Relaxed structures: Cu2CoPtAl4

Biaxial strain was applied to Cu2CoPtAl4 in the (100) plane. Positive strain is tensile. Indices refer to the conventional cell of the ordered crystal (Cmmm). On the tetragonal axes of the simpler crystal in which Co and Pt aren't told apart, (100) is of the type {100}. The atoms and the rest of the lattice relaxed, so that the only stress is the imposed one.

Cu2CoPtAl4 (Cmmm), spin-polarized, relaxed in PBEsol (VASP):
{"group": "Cmmm", "cell": {"a": 5.89, "b": 11.783, "c": 2.964}, "sites": [["Al", "8p", 0.2336, 0.3763, 0], ["Co", "2c", 0, 0.5, 0.5], ["Cu", "4j", 0, 0.2448, 0.5], ["Pt", "2d", 0, 0, 0.5]]}

Cu2CoPtAl4 (Cmmm), -2% biaxial strain in the (100) plane, spin-polarized, relaxed in PBEsol (VASP):
{"group": "Cmmm", "cell": {"a": 6.096, "b": 11.547, "c": 2.905}, "sites": [["Al", "8p", 0.2313, 0.3765, 0], ["Co", "2c", 0, 0.5, 0.5], ["Cu", "4j", 0, 0.2439, 0.5], ["Pt", "2d", 0, 0, 0.5]]}

Cu2CoPtAl4 (Cmmm), -1% biaxial strain in the (100) plane, spin-polarized, relaxed in PBEsol (VASP):
{"group": "Cmmm", "cell": {"a": 5.986, "b": 11.665, "c": 2.935}, "sites": [["Al", "8p", 0.2324, 0.3763, 0], ["Co", "2c", 0, 0.5, 0.5], ["Cu", "4j", 0, 0.2442, 0.5], ["Pt", "2d", 0, 0, 0.5]]}

Cu2CoPtAl4 (Cmmm), +1% biaxial strain in the (100) plane, spin-polarized, relaxed in PBEsol (VASP):
{"group": "Cmmm", "cell": {"a": 5.807, "b": 11.901, "c": 2.994}, "sites": [["Al", "8p", 0.2347, 0.3765, 0], ["Co", "2c", 0, 0.5, 0.5], ["Cu", "4j", 0, 0.2454, 0.5], ["Pt", "2d", 0, 0, 0.5]]}

Cu2CoPtAl4 (Cmmm), +2% biaxial strain in the (100) plane, spin-polarized, relaxed in PBEsol (VASP):
{"group": "Cmmm", "cell": {"a": 5.735, "b": 12.018, "c": 3.024}, "sites": [["Al", "8p", 0.2359, 0.3768, 0], ["Co", "2c", 0, 0.5, 0.5], ["Cu", "4j", 0, 0.2461, 0.5], ["Pt", "2d", 0, 0, 0.5]]}

Cu2CoPtAl4 (Cmmm), +2% biaxial strain in the (100) plane, other dimensions held, spin-polarized, relaxed in PBEsol (VASP):
{"group": "Cmmm", "cell": {"a": 5.889, "b": 12.018, "c": 3.024}, "sites": [["Al", "8p", 0.235, 0.3772, 0], ["Co", "2c", 0, 0.5, 0.5], ["Cu", "4j", 0, 0.2458, 0.5], ["Pt", "2d", 0, 0, 0.5]]}
